NaTl2TaSe4 (I-42m)

This crystal was modelled from RbTl2NbSe4 (I-42m) by replacing Nb by Ta, then replacing Rb by Na.

Method
We optimised the atoms and lattice with plane-wave PBEsol in GPAW, keeping the symmetry. We then ran the hybrid HSE06 (VASP) on the result. For comparison we relaxed it with the machine-learned potential PET-OMat-S and r2SCAN (VASP).

Computing times, on virtual CPUs of a shared AMD EPYC server
Method | k-points | One run
PBEsol (GPAW) | 4×4×4 | 91 s on 2 CPUs
r2SCAN (VASP) | 4×4×4 | not given
HSE06 (VASP) | 3×3×3 | not given
PET-OMat-S | n/a | under 1 s on 1 CPU
One run is the wall time to compute the 8-atom cell from scratch, at fixed geometry with those k-points, plus any analysis of its bands, orbitals and charges, which differs between methods. Semilocal runs correct the energies, forces and stresses of HSE06 (VASP) for a coarse k-mesh, and a single run's time leaves them out.

Spin-orbit coupling is left out of the properties listed below, though the crystal holds Tl. The HSE06 k-mesh is coarse, which can put its gap about 0.05 eV off.

Structure
data_NaTl2TaSe4
_symmetry_space_group_name_H-M 'I-42m'
_symmetry_Int_Tables_number 121
_cell_length_a 7.893
_cell_length_b 7.893
_cell_length_c 7.207
_cell_angle_alpha 90
_cell_angle_beta 90
_cell_angle_gamma 90
loop_
_atom_site_label
_atom_site_fract_x
_atom_site_fract_y
_atom_site_fract_z
Se1 0.1774 0.1774 0.3114
Na1 0 0 0
Ta1 0 0 0.5
Tl1 0 0.5 0

Properties
Property | PBEsol | HSE06 | PET-OMat-S | r2SCAN
Band gap (eV) | 1.69 | 2.44 | n/a | 2.11
Formation energy (eV/atom) | −0.647 | n/a | −0.729 | −0.868
Volume per atom (Å³) | 28.06 | n/a | 30.69 | 29.76
Bulk modulus (GPa) | 25 | n/a | 20 | n/a
Harmonic-mean electron mass (m_e) | 0.833 | 0.803 | n/a | 0.689
Harmonic-mean hole mass (m_e) | n/a | 0.45 | n/a | n/a

In PBEsol the gap is nearly direct; the valence edge is mainly Se p; the conduction edge is mainly Tl p. GAM in the program VASP disagrees on the harmonic-mean hole mass, giving 1.02 m_e.

Stability
At 0 K, PBEsol finds no imaginary vibration at the zone centre, though PET-OMat-S finds a vibration that is very soft or unstable.